Relaxed structures: CaMn2Sb2

In CaMn2Sb2 at 6 GPa, every Ca atom was replaced by Y, Cd or Eu. Each began in the structure of CaMn2Sb2, and the atoms and the lattice relaxed at 6 GPa within its symmetry.

YMn2Sb2 (P-3m1), at 6 GPa, spin-polarized, relaxed in PBE:
{"group": "P-3m1", "cell": {"a": 4.315, "c": 6.858}, "sites": [["Mn", "2d", "1/3", "2/3", 0.3718], ["Sb", "2d", "1/3", "2/3", 0.7476], ["Y", "1a", 0, 0, 0]]}

EuMn2Sb2 (P3m1), at 6 GPa, spin-polarized, relaxed in PBE:
{"group": "P3m1", "cell": {"a": 4.325, "c": 7.238}, "sites": [["Eu", "1a", 0, 0, 0.0029], ["Mn", "1b", "1/3", "2/3", 0.384], ["Mn", "1c", "2/3", "1/3", 0.6134], ["Sb", "1b", "1/3", "2/3", 0.7422], ["Sb", "1c", "2/3", "1/3", 0.2575]]}
